Relaxed structures: W4Mo5

Films of W4Mo5 with (110) faces were cut to different thicknesses. Each has the bulk's composition, and bare surfaces. The in-plane lattice was held at the bulk's, and all atoms relaxed.

W4Mo5 (I4/mmm), relaxed in r2SCAN+SOC:
{"group": "I4/mmm", "cell": {"a": 9.473, "c": 3.161}, "sites": [["Mo", "2a", 0, 0, 0], ["Mo", "8i", 0, 0.3334, 0], ["W", "8h", 0.1666, 0.1666, 0.5]]}

The (110) surface of W4Mo5 (I4/mmm), 6.7 Å film, relaxed in r2SCAN:
9
Lattice="6.8811 -0.0003 0 -0.7262 3.0772 0 0 0 17.4414" pbc="T T F"
W 0 0 6.574
Mo 4.36 1.029 6.562
Mo 1.795 2.048 6.562
W 2.171 0.512 8.721
Mo -0.363 1.539 8.721
W 3.984 2.565 8.721
W 0 0 10.868
Mo 4.36 1.029 10.879
Mo 1.795 2.048 10.879

The (110) surface of W4Mo5 (I4/mmm), 6.7 Å film, relaxed in PBEsol:
9
Lattice="6.8417 0 0 -0.7219 3.059 0 0 0 17.4414" pbc="T T F"
W 0 0 6.582
Mo 4.331 1.022 6.574
Mo 1.789 2.037 6.574
W 2.157 0.509 8.721
Mo -0.361 1.53 8.721
W 3.963 2.55 8.721
W 0 0 10.859
Mo 4.331 1.022 10.867
Mo 1.789 2.037 10.867

The (110) surface of W4Mo5 (I4/mmm), 6.7 Å film, relaxed in r2SCAN+SOC:
9
Lattice="6.8826 0.0004 0 -0.7261 3.0766 0 0 0 17.4414" pbc="T T F"
W 0 0 6.575
Mo 4.357 1.028 6.56
Mo 1.799 2.049 6.56
W 2.173 0.513 8.721
Mo -0.363 1.538 8.721
W 3.984 2.564 8.721
W 0 0 10.866
Mo 4.357 1.028 10.882
Mo 1.799 2.049 10.882

The (110) surface of W4Mo5 (I4/mmm), 13.3 Å film, relaxed in r2SCAN:
18
Lattice="6.8811 -0.0003 0 -0.7262 3.0772 0 0 0 24.1002" pbc="T T F"
Mo 4.364 1.03 6.545
Mo 1.791 2.047 6.545
W 0 0 6.563
W 2.172 0.513 8.682
Mo -0.363 1.539 8.699
W 3.983 2.564 8.682
W 0 0 10.931
Mo 4.345 1.025 10.93
Mo 1.81 2.052 10.93
Mo 2.173 0.513 13.17
W -0.363 1.539 13.169
Mo 3.982 2.564 13.17
Mo 0 0 15.401
W 4.346 1.026 15.418
W 1.808 2.051 15.418
W -0.363 1.539 17.537
Mo 2.154 0.508 17.555
Mo 4 2.568 17.555

The (110) surface of W4Mo5 (I4/mmm), 13.3 Å film, relaxed in PBEsol:
18
Lattice="6.8417 0 0 -0.7219 3.059 0 0 0 24.1002" pbc="T T F"
W 0 0 6.59
Mo 4.337 1.024 6.579
Mo 1.782 2.035 6.579
W 2.159 0.51 8.704
Mo -0.361 1.53 8.719
W 3.961 2.549 8.704
W 0 0 10.938
Mo 4.319 1.019 10.937
Mo 1.801 2.04 10.937
Mo 2.162 0.51 13.163
W -0.361 1.53 13.162
Mo 3.958 2.549 13.163
Mo 0 0 15.381
W 4.322 1.02 15.396
W 1.798 2.039 15.396
Mo 2.143 0.506 17.521
W -0.361 1.53 17.51
Mo 3.977 2.553 17.521

The (110) surface of W4Mo5 (I4/mmm), 13.3 Å film, relaxed in r2SCAN+SOC:
18
Lattice="6.8826 0.0004 0 -0.7261 3.0766 0 0 0 24.1002" pbc="T T F"
Mo 4.362 1.03 6.543
Mo 1.794 2.047 6.543
W 0 0 6.563
W 2.172 0.513 8.683
Mo -0.363 1.538 8.7
W 3.984 2.564 8.683
W 0 0 10.931
Mo 4.346 1.026 10.931
Mo 1.811 2.051 10.931
Mo 2.174 0.513 13.17
W -0.363 1.538 13.169
Mo 3.983 2.564 13.17
Mo 0 0 15.401
W 4.347 1.026 15.418
W 1.809 2.051 15.418
W -0.363 1.538 17.537
Mo 2.157 0.509 17.557
Mo 3.999 2.568 17.557

The (110) surface of W4Mo5 (I4/mmm), 20.0 Å film, relaxed in r2SCAN:
27
Lattice="6.8811 -0.0003 0 -0.7262 3.0772 0 0 0 30.759" pbc="T T F"
W 0 0 6.542
Mo 4.362 1.03 6.521
Mo 1.793 2.047 6.521
W 2.172 0.512 8.662
Mo -0.363 1.539 8.679
W 3.983 2.564 8.662
W 0 0 10.913
Mo 4.345 1.025 10.91
Mo 1.81 2.051 10.91
Mo 2.173 0.513 13.147
W -0.363 1.539 13.148
Mo 3.982 2.564 13.147
Mo 0 0 15.379
W 4.346 1.026 15.379
W 1.809 2.051 15.379
Mo 2.173 0.513 17.612
W -0.363 1.539 17.611
Mo 3.982 2.564 17.612
W 0 0 19.846
Mo 4.345 1.025 19.849
Mo 1.81 2.051 19.849
W 2.172 0.512 22.097
Mo -0.363 1.539 22.08
W 3.983 2.564 22.097
W 0 0 24.217
Mo 4.362 1.03 24.238
Mo 1.793 2.047 24.238

The (110) surface of W4Mo5 (I4/mmm), 20.0 Å film, relaxed in PBEsol:
27
Lattice="6.8417 0 0 -0.7219 3.059 0 0 0 30.759" pbc="T T F"
W 0 0 6.586
Mo 4.336 1.023 6.572
Mo 1.784 2.036 6.572
W 2.159 0.51 8.704
Mo -0.361 1.53 8.718
W 3.961 2.549 8.704
W 0 0 10.939
Mo 4.319 1.019 10.937
Mo 1.801 2.04 10.937
Mo 2.161 0.51 13.159
W -0.361 1.53 13.16
Mo 3.959 2.549 13.159
Mo 0 0 15.379
W 4.321 1.02 15.379
W 1.799 2.039 15.379
Mo 2.161 0.51 17.6
W -0.361 1.53 17.599
Mo 3.959 2.549 17.6
W 0 0 19.82
Mo 4.319 1.019 19.822
Mo 1.801 2.04 19.822
Mo -0.361 1.53 22.041
W 2.159 0.51 22.055
W 3.961 2.549 22.055
W 0 0 24.173
Mo 4.336 1.023 24.187
Mo 1.784 2.036 24.187

The (110) surface of W4Mo5 (I4/mmm), 20.0 Å film, relaxed in r2SCAN+SOC:
27
Lattice="6.8826 0.0004 0 -0.7261 3.0766 0 0 0 30.759" pbc="T T F"
W 0 0 6.54
Mo 4.362 1.029 6.518
Mo 1.795 2.048 6.518
W 2.172 0.513 8.662
Mo -0.363 1.538 8.678
W 3.984 2.564 8.662
W 0 0 10.912
Mo 4.346 1.026 10.91
Mo 1.811 2.051 10.91
Mo 2.174 0.513 13.146
W -0.363 1.538 13.149
Mo 3.983 2.564 13.146
Mo 0 0 15.379
W 4.348 1.026 15.379
W 1.809 2.051 15.379
Mo 2.174 0.513 17.613
W -0.363 1.538 17.61
Mo 3.983 2.564 17.613
W 0 0 19.847
Mo 4.346 1.026 19.849
Mo 1.811 2.051 19.849
W 2.172 0.513 22.097
Mo -0.363 1.538 22.08
W 3.984 2.564 22.097
W 0 0 24.219
Mo 4.362 1.029 24.241
Mo 1.795 2.048 24.241
